Relaxed structures: Cs2KAlH6

In Cs2KAlH6, every H atom was replaced by F or Cl. Each began in the structure of Cs2KAlH6, and the atoms and the lattice relaxed within its symmetry.

Cs2KAlH6 (Fm-3m), relaxed in PBEsol (VASP):
{"group": "Fm-3m", "cell": {"a": 8.731}, "sites": [["Al", "4b", 0, 0, 0.5], ["Cs", "8c", 0.25, 0.25, 0.25], ["H", "24e", 0, 0, 0.296], ["K", "4a", 0, 0, 0]]}

Cs2KAlH6 (Fm-3m), relaxed in LDA (Quantum ESPRESSO):
{"group": "Fm-3m", "cell": {"a": 8.555}, "sites": [["Al", "4b", 0, 0, 0.5], ["Cs", "8c", 0.25, 0.25, 0.25], ["H", "24e", 0, 0, 0.2938], ["K", "4a", 0, 0, 0]]}

Cs2KAlF6 (Fm-3m), relaxed in LDA (Quantum ESPRESSO):
{"group": "Fm-3m", "cell": {"a": 8.63}, "sites": [["Al", "4b", 0, 0, 0.5], ["Cs", "8c", 0.25, 0.25, 0.25], ["F", "24e", 0, 0, 0.2901], ["K", "4a", 0, 0, 0]]}

Cs2KAlCl6 (Fm-3m), relaxed in r2SCAN (VASP):
{"group": "Fm-3m", "cell": {"a": 10.636}, "sites": [["Al", "4b", 0, 0, 0.5], ["Cl", "24e", 0, 0, 0.2806], ["Cs", "8c", 0.25, 0.25, 0.25], ["K", "4a", 0, 0, 0]]}
